Relaxed structures: FeZn13

Biaxial strain was applied to FeZn13 in the (001) plane. Positive strain is tensile. The atoms and the rest of the lattice relaxed, so that the only stress is the imposed one.

FeZn13 (C2/m), relaxed in r2SCAN (VASP):
{"group": "C2/m", "cell": {"a": 10.616, "b": 7.45, "c": 5.026, "beta": 100.97}, "sites": [["Fe", "2c", 0, 0, 0.5], ["Zn", "2a", 0, 0, 0], ["Zn", "4i", 0.1143, 0.5, 0.9383], ["Zn", "4i", 0.2215, 0, 0.3717], ["Zn", "8j", 0.0759, 0.2926, 0.317], ["Zn", "8j", 0.1752, 0.1802, 0.8003]]}

FeZn13 (C2/m), relaxed in AM05 (SIESTA):
{"group": "C2/m", "cell": {"a": 10.504, "b": 7.34, "c": 4.901, "beta": 100.88}, "sites": [["Fe", "2c", 0, 0, 0.5], ["Zn", "2a", 0, 0, 0], ["Zn", "4i", 0.1118, 0.5, 0.9262], ["Zn", "4i", 0.2195, 0, 0.3644], ["Zn", "8j", 0.0777, 0.2962, 0.3168], ["Zn", "8j", 0.1756, 0.1775, 0.806]]}

FeZn13 (C2/m), +0.5% biaxial strain in the (001) plane, relaxed in r2SCAN (VASP):
{"group": "C2/m", "cell": {"a": 10.668, "b": 7.491, "c": 5.002, "beta": 101.05}, "sites": [["Fe", "2c", 0, 0, 0.5], ["Zn", "2a", 0, 0, 0], ["Zn", "4i", 0.114, 0.5, 0.9369], ["Zn", "4i", 0.2213, 0, 0.3724], ["Zn", "8j", 0.0762, 0.292, 0.317], ["Zn", "8j", 0.1749, 0.1799, 0.8021]]}

FeZn13 (C2/m), +0.5% biaxial strain in the (001) plane, relaxed in PBEsol (GPAW):
{"group": "C2/m", "cell": {"a": 10.614, "b": 7.442, "c": 4.986, "beta": 101.13}, "sites": [["Fe", "2c", 0, 0, 0.5], ["Zn", "2a", 0, 0, 0], ["Zn", "4i", 0.1141, 0.5, 0.9357], ["Zn", "4i", 0.222, 0, 0.3741], ["Zn", "8j", 0.0763, 0.2932, 0.3167], ["Zn", "8j", 0.1752, 0.1801, 0.8017]]}

FeZn13 (C2/m), +0.5% biaxial strain in the (001) plane, relaxed in AM05 (SIESTA):
{"group": "C2/m", "cell": {"a": 10.556, "b": 7.38, "c": 4.879, "beta": 100.96}, "sites": [["Fe", "2c", 0, 0, 0.5], ["Zn", "2a", 0, 0, 0], ["Zn", "4i", 0.112, 0.5, 0.9256], ["Zn", "4i", 0.2193, 0, 0.3657], ["Zn", "8j", 0.0776, 0.295, 0.3159], ["Zn", "8j", 0.1752, 0.1774, 0.8072]]}

FeZn13 (C2/m), +1% biaxial strain in the (001) plane, relaxed in r2SCAN (VASP):
{"group": "C2/m", "cell": {"a": 10.721, "b": 7.529, "c": 4.978, "beta": 101.11}, "sites": [["Fe", "2c", 0, 0, 0.5], ["Zn", "2a", 0, 0, 0], ["Zn", "4i", 0.1146, 0.5, 0.9382], ["Zn", "4i", 0.2216, 0, 0.3731], ["Zn", "8j", 0.0755, 0.2903, 0.3148], ["Zn", "8j", 0.1748, 0.1799, 0.8023]]}

FeZn13 (C2/m), +1% biaxial strain in the (001) plane, relaxed in PBEsol (GPAW):
{"group": "C2/m", "cell": {"a": 10.667, "b": 7.479, "c": 4.964, "beta": 101.19}, "sites": [["Fe", "2c", 0, 0, 0.5], ["Zn", "2a", 0, 0, 0], ["Zn", "4i", 0.1141, 0.5, 0.9351], ["Zn", "4i", 0.2219, 0, 0.3743], ["Zn", "8j", 0.0762, 0.2923, 0.3159], ["Zn", "8j", 0.1749, 0.1797, 0.8025]]}

FeZn13 (C2/m), +1% biaxial strain in the (001) plane, relaxed in AM05 (SIESTA):
{"group": "C2/m", "cell": {"a": 10.609, "b": 7.416, "c": 4.865, "beta": 101.16}, "sites": [["Fe", "2c", 0, 0, 0.5], ["Zn", "2a", 0, 0, 0], ["Zn", "4i", 0.113, 0.5, 0.9268], ["Zn", "4i", 0.2195, 0, 0.367], ["Zn", "8j", 0.0773, 0.2944, 0.3151], ["Zn", "8j", 0.1745, 0.1775, 0.8081]]}

FeZn13 (C2/m), +1.5% biaxial strain in the (001) plane, relaxed in r2SCAN (VASP):
{"group": "C2/m", "cell": {"a": 10.774, "b": 7.566, "c": 4.951, "beta": 101.15}, "sites": [["Fe", "2c", 0, 0, 0.5], ["Zn", "2a", 0, 0, 0], ["Zn", "4i", 0.1149, 0.5, 0.9376], ["Zn", "4i", 0.2213, 0, 0.3733], ["Zn", "8j", 0.0752, 0.2894, 0.3131], ["Zn", "8j", 0.1746, 0.1797, 0.8028]]}

FeZn13 (C2/m), +1.5% biaxial strain in the (001) plane, relaxed in PBEsol (GPAW):
{"group": "C2/m", "cell": {"a": 10.72, "b": 7.516, "c": 4.939, "beta": 101.23}, "sites": [["Fe", "2c", 0, 0, 0.5], ["Zn", "2a", 0, 0, 0], ["Zn", "4i", 0.1141, 0.5, 0.9345], ["Zn", "4i", 0.2217, 0, 0.3742], ["Zn", "8j", 0.0762, 0.2913, 0.3151], ["Zn", "8j", 0.1746, 0.1794, 0.8035]]}

FeZn13 (C2/m), +1.5% biaxial strain in the (001) plane, relaxed in AM05 (SIESTA):
{"group": "C2/m", "cell": {"a": 10.661, "b": 7.453, "c": 4.848, "beta": 101.29}, "sites": [["Fe", "2c", 0, 0, 0.5], ["Zn", "2a", 0, 0, 0], ["Zn", "4i", 0.1132, 0.5, 0.9273], ["Zn", "4i", 0.2196, 0, 0.3681], ["Zn", "8j", 0.0773, 0.2936, 0.3146], ["Zn", "8j", 0.1742, 0.1773, 0.8091]]}

FeZn13 (C2/m), +1.5% biaxial strain in the (001) plane, other dimensions held, relaxed in r2SCAN (VASP):
{"group": "C2/m", "cell": {"a": 10.774, "b": 7.566, "c": 5.029, "beta": 101.12}, "sites": [["Fe", "2c", 0, 0, 0.5], ["Zn", "2a", 0, 0, 0], ["Zn", "4i", 0.1151, 0.5, 0.9417], ["Zn", "4i", 0.2217, 0, 0.373], ["Zn", "8j", 0.075, 0.2896, 0.3142], ["Zn", "8j", 0.1749, 0.1802, 0.8008]]}

FeZn13 (C2/m), +1.5% biaxial strain in the (001) plane, other dimensions held, relaxed in PBEsol (GPAW):
{"group": "C2/m", "cell": {"a": 10.72, "b": 7.516, "c": 5.01, "beta": 101.21}, "sites": [["Fe", "2c", 0, 0, 0.5], ["Zn", "2a", 0, 0, 0], ["Zn", "4i", 0.1145, 0.5, 0.9375], ["Zn", "4i", 0.2221, 0, 0.3751], ["Zn", "8j", 0.0758, 0.2912, 0.3153], ["Zn", "8j", 0.1748, 0.1802, 0.8016]]}

FeZn13 (C2/m), +1.5% biaxial strain in the (001) plane, other dimensions held, relaxed in AM05 (SIESTA):
{"group": "C2/m", "cell": {"a": 10.661, "b": 7.453, "c": 4.903, "beta": 101.08}, "sites": [["Fe", "2c", 0, 0, 0.5], ["Zn", "2a", 0, 0, 0], ["Zn", "4i", 0.1133, 0.5, 0.9293], ["Zn", "4i", 0.2195, 0, 0.3667], ["Zn", "8j", 0.0771, 0.2932, 0.3139], ["Zn", "8j", 0.1744, 0.1777, 0.8067]]}
